Relaxed structures: PtNiGeSi

Biaxial strain was applied to PtNiGeSi in the (010) plane. Positive strain is tensile. Indices refer to the conventional cell of the ordered crystal (Pm). The atoms and the rest of the lattice relaxed, so that the only stress is the imposed one.

PtNiGeSi (Pm), -0.5% biaxial strain in the (010) plane, relaxed in PBE (VASP):
{"group": "Pm", "cell": {"a": 5.446, "b": 3.577, "c": 5.968, "beta": 90.24}, "sites": [["Ge", "1a", 0.2083, 0, 0.5848], ["Ge", "1b", 0.334, 0.5, 0.0854], ["Ni", "1a", 0.5131, 0, 0.309], ["Ni", "1b", 0.5033, 0.5, 0.691], ["Pt", "1a", 0.9881, 0, 0.1989], ["Pt", "1b", 0.9844, 0.5, 0.803], ["Si", "1a", 0.6704, 0, 0.9105], ["Si", "1b", 0.7985, 0.5, 0.4174]]}

PtNiGeSi (Pm), -1% biaxial strain in the (010) plane, relaxed in PBE (VASP):
{"group": "Pm", "cell": {"a": 5.419, "b": 3.598, "c": 5.938, "beta": 90.24}, "sites": [["Ge", "1a", 0.2079, 0, 0.5864], ["Ge", "1b", 0.3348, 0.5, 0.0869], ["Ni", "1a", 0.5132, 0, 0.309], ["Ni", "1b", 0.5025, 0.5, 0.6907], ["Pt", "1a", 0.9889, 0, 0.1985], ["Pt", "1b", 0.9843, 0.5, 0.8034], ["Si", "1a", 0.6698, 0, 0.9092], ["Si", "1b", 0.7987, 0.5, 0.416]]}

PtNiGeSi (Pm), -1.5% biaxial strain in the (010) plane, relaxed in PBE (VASP):
{"group": "Pm", "cell": {"a": 5.391, "b": 3.62, "c": 5.908, "beta": 90.24}, "sites": [["Ge", "1a", 0.2076, 0, 0.588], ["Ge", "1b", 0.3355, 0.5, 0.0884], ["Ni", "1a", 0.5132, 0, 0.3089], ["Ni", "1b", 0.5016, 0.5, 0.6904], ["Pt", "1a", 0.9897, 0, 0.1981], ["Pt", "1b", 0.9842, 0.5, 0.8037], ["Si", "1a", 0.6692, 0, 0.9078], ["Si", "1b", 0.7989, 0.5, 0.4146]]}

PtNiGeSi (Pm), -1.5% biaxial strain in the (010) plane, other dimensions held, relaxed in PBE (VASP):
{"group": "Pm", "cell": {"a": 5.391, "b": 3.555, "c": 5.908, "beta": 90.24}, "sites": [["Ge", "1a", 0.2071, 0, 0.5853], ["Ge", "1b", 0.3364, 0.5, 0.0863], ["Ni", "1a", 0.5145, 0, 0.3103], ["Ni", "1b", 0.5012, 0.5, 0.6896], ["Pt", "1a", 0.9903, 0, 0.1977], ["Pt", "1b", 0.9836, 0.5, 0.8042], ["Si", "1a", 0.6678, 0, 0.9099], ["Si", "1b", 0.7991, 0.5, 0.4168]]}
